Relaxed structures: NiSb

In NiSb, every Ni atom was replaced by Fe, Pd or Pt. Each began in the structure of NiSb, and the atoms and the lattice relaxed within its symmetry.

NiSb (P63/mmc), relaxed in PBE (VASP):
{"group": "P6_3/mmc", "cell": {"a": 3.971, "c": 5.163}, "sites": [["Ni", "2a", 0, 0, 0], ["Sb", "2c", "1/3", "2/3", 0.25]]}

FeSb (P63/mmc), spin-polarized, relaxed in PBE (VASP):
{"group": "P6_3/mmc", "cell": {"a": 4.021, "c": 5.006}, "sites": [["Fe", "2a", 0, 0, 0], ["Sb", "2c", "1/3", "2/3", 0.25]]}

PdSb (P63/mmc), relaxed in PBE (VASP):
{"group": "P6_3/mmc", "cell": {"a": 4.141, "c": 5.69}, "sites": [["Pd", "2a", 0, 0, 0], ["Sb", "2c", "1/3", "2/3", 0.25]]}

PtSb (P63/mmc), held on the lattice of NiSb, relaxed in PBE (VASP):
{"group": "P6_3/mmc", "cell": {"a": 3.971, "c": 5.163}, "sites": [["Pt", "2a", 0, 0, 0], ["Sb", "2c", "1/3", "2/3", 0.25]]}
